Relaxed structures: ZnSn3O4

In ZnSn3O4, every Sn atom was replaced by Mg, Cu or Pb. Each began in the structure of ZnSn3O4, and the atoms and the lattice relaxed within its symmetry.

ZnSn3O4 (I4mm), relaxed in r2SCAN+rVV10 (our DFT code):
{"group": "I4mm", "cell": {"a": 5.362, "c": 9.255}, "sites": [["O", "8c", 0.2475, 0.2475, 0.2432], ["Sn", "2a", 0, 0, 0.1177], ["Sn", "4b", 0, 0.5, 0.364], ["Zn", "2a", 0, 0, 0.6814]]}

ZnSn3O4 (I4mm), relaxed in optB88-vdW (SIESTA):
{"group": "I4mm", "cell": {"a": 5.537, "c": 9.616}, "sites": [["O", "8c", 0.2495, 0.2495, 0.2422], ["Sn", "2a", 0, 0, 0.1187], ["Sn", "4b", 0, 0.5, 0.3624], ["Zn", "2a", 0, 0, 0.6875]]}

Mg3ZnO4 (I4/mmm), unstable to distortion according to a learned potential, relaxed in PBE+D3(BJ) (our DFT code):
{"group": "I4/mmm", "cell": {"a": 5.634, "c": 7.409}, "sites": [["Mg", "2b", 0, 0, 0.5], ["Mg", "4c", 0, 0.5, 0], ["O", "8h", 0.2486, 0.2486, 0.5], ["Zn", "2a", 0, 0, 0]]}

ZnPb3O4 (I4mm), relaxed in r2SCAN+rVV10 (our DFT code):
{"group": "I4mm", "cell": {"a": 5.613, "c": 9.507}, "sites": [["O", "8c", 0.2464, 0.2464, 0.7389], ["Pb", "2a", 0, 0, 0.1163], ["Pb", "4b", 0, 0.5, 0.3645], ["Zn", "2a", 0, 0, 0.6991]]}

ZnPb3O4 (I4mm), relaxed in optB88-vdW (SIESTA):
{"group": "I4mm", "cell": {"a": 5.793, "c": 9.362}, "sites": [["O", "8c", 0.244, 0.244, 0.7382], ["Pb", "2a", 0, 0, 0.1147], ["Pb", "4b", 0, 0.5, 0.3675], ["Zn", "2a", 0, 0, 0.6974]]}

ZnCu3O4 (I4mm), held on the lattice of ZnSn3O4, relaxed in PBE+D3(BJ) (our DFT code):
{"group": "I4mm", "cell": {"a": 5.438, "c": 9.245}, "sites": [["Cu", "2a", 0, 0, 0.227], ["Cu", "4b", 0, 0.5, 0.2793], ["O", "8c", 0.2479, 0.2479, 0.2506], ["Zn", "2a", 0, 0, 0.7119]]}
